Crystal record: Ba3MnAg10 (Immm)

The starting structure is that of Ba3Hg10In (Immm), with In replaced by Mn, and Hg replaced by Ag.

Method
VASP relaxed the atoms and the lattice in PBE, with PBE PAW potentials (Mn_pv, Ag, Ba_sv_GW), a 520 eV cutoff, Gaussian smearing of 0.1 eV and 6×6×6 k-points along the computed cell's own vectors. The spins are collinear and spin–orbit coupling is left out, so no moment has an orbital part. An atom's moment is the part within a sphere round it, so the atoms' moments needn't add up to the cell's. In a test, such moments on V to Ni lay typically 0.2 to 0.4 μB from measured ordered moments. In a test, a search of spin orders like the one below ended with antiparallel spins for three in four known antiferromagnets, and with parallel ones for seven in eight ferromagnets.

Computing times, on virtual CPUs of a shared server
Method | k-points | Work | Runs | Total CPU time
PBE (VASP) | 6×6×6 | 1 cell of 28 atoms, relaxed | 9 | 53 h
A total includes any relaxation, mostly from another method's geometry, and further runs for band edges, spin states, other properties or references, whose cells and meshes can differ.

The PBE formation energy is against the pure elements, each relaxed by the same method, and has no fitted corrections. In a test on known compounds, such values lay typically 0.05 eV per atom from measured enthalpies, and over 0.18 in one case of ten. It doesn't show whether the crystal is stable against other compounds.

Structure
The crystal is orthorhombic (Immm). Its 28-atom cell in JSON:
{"lattice_angstrom": [[4.847, 0.0, 0.0], [-2.4235, 4.9418, 7.3016], [-2.4235, -14.8253, 7.3016]], "species": ["Mn", "Mn", "Ag", "Ag", "Ag", "Ag", "Ag", "Ag", "Ag", "Ag", "Ag", "Ag", "Ag", "Ag", "Ag", "Ag", "Ag", "Ag", "Ag", "Ag", "Ag", "Ag", "Ba", "Ba", "Ba", "Ba", "Ba", "Ba"], "fractional": [[0.0, 0.75, 0.25], [0.0, 0.25, 0.75], [0.8774, 0.4605, 0.2943], [0.1226, 0.0395, 0.2057], [0.1226, 0.8283, 0.4169], [0.8774, 0.6717, 0.0831], [0.6576, 0.1631, 0.152], [0.3424, 0.3369, 0.348], [0.3424, 0.1904, 0.4944], [0.6576, 0.3096, 0.0056], [0.5, 0.832, 0.168], [0.5, 0.668, 0.332], [0.8774, 0.9605, 0.7943], [0.1226, 0.5395, 0.7057], [0.1226, 0.3283, 0.9169], [0.8774, 0.1717, 0.5831], [0.6576, 0.6631, 0.652], [0.3424, 0.8369, 0.848], [0.3424, 0.6904, 0.9944], [0.6576, 0.8096, 0.5056], [0.5, 0.332, 0.668], [0.5, 0.168, 0.832], [0.0, 0.0, 0.0], [0.7076, 0.0614, 0.3538], [0.2924, 0.4386, 0.1462], [0.0, 0.5, 0.5], [0.7076, 0.5614, 0.8538], [0.2924, 0.9386, 0.6462]]}

Spin moments in μB, in the same order of atoms:
PBE: 4.04 −4.04 0.01 0.01 0.01 0.01 0.00 0.00 0.00 0.00 0.00 0.00 −0.01 −0.01 −0.01 −0.01 0.00 0.00 0.00 0.00 0.00 0.00 0.00 0.00 0.00 0.00 0.00 0.00

Results
Net spin moment of the 28-atom cell: PBE gives 0.00 μB
Formation energy: PBE gives −0.116 eV/atom
Volume: PBE gives 24.98 Å³ per atom

In PBE the state given has antiparallel spins that cancel, and no gap or one of under 0.1 eV. Its spins started with sizes of 4 μB on Mn. The cell was doubled to hold this order. The crystal was first relaxed from a start with parallel spins, and two other patterns of signs were then tried at that geometry. The lower lay 6 meV per atom of Mn below the first state, so it was relaxed in its turn and is the one given. The first had parallel spins, with a net moment of 8.76 μB for this cell. So small a difference leaves the true order open. The relaxation kept the symmetry of the atoms and their starting spins. Any distortions of under 0.02 Å were then averaged out.